Orthorhombic HfV2Si3 from first principles

HfV2Si3 was built from HfTi2Si3 (Cmmm; itself made from TiSi by substitution) by replacing Ti by V.

How was it computed?
VASP relaxed the cell in PBEsol, with PBE PAW potentials (Si, V_sv, Hf_pv), a 500 eV cutoff, Gaussian smearing of 0.1 eV. That geometry also served for LAK (VASP). A copy was also relaxed with the machine-learned potential PET-OMAD-S.

Computing times, on virtual CPUs of a shared server
Method | k-points | One run
PBEsol (VASP) | 13×13×3 | 1.9 min on 1 CPU
LAK (VASP) | 13×13×3 | 5.8 min on 1 CPU
PET-OMAD-S | n/a | under 1 s on 1 CPU
One run is the wall time to compute the 6-atom cell from scratch, at fixed geometry with those k-points, plus any analysis of its bands, orbitals and charges, which differs between methods.

A machine-learned potential finds that this structure, once disturbed, distorts and gains at least 38 meV per atom. The density of states is a broadened average over interpolated bands, and can be 20% or more from the value at the Fermi level itself.

Where are the atoms?
The crystal is orthorhombic (Cmmm). Its primitive cell in POSCAR format:
HfV2Si3
1.0
1.7496 -2.1776 0
1.7496 2.1776 0
0 0 11.0685
Si V Hf
3 2 1
Direct
0 0 0.1866
0 0 0.5
0 0 0.8134
0.5 0.5 0.343
0.5 0.5 0.657
0.5 0.5 0

What is known of its stability?
At 0 K, PET-OMAD-S finds no imaginary vibration in a supercell of 24 atoms.

What does the calculation predict?
Method | Formation energy (eV/atom) | Volume per atom (Å³) | Bulk modulus (GPa) | Density of states at E_F (states/eV per atom)
PBEsol | −0.371 | 14.06 | n/a | 0.60
PET-OMAD-S | −0.362 | 14.13 | 151 | n/a
LAK | n/a | n/a | n/a | 0.53

It has no band gap in PBEsol, and the states at the Fermi level are mainly V d.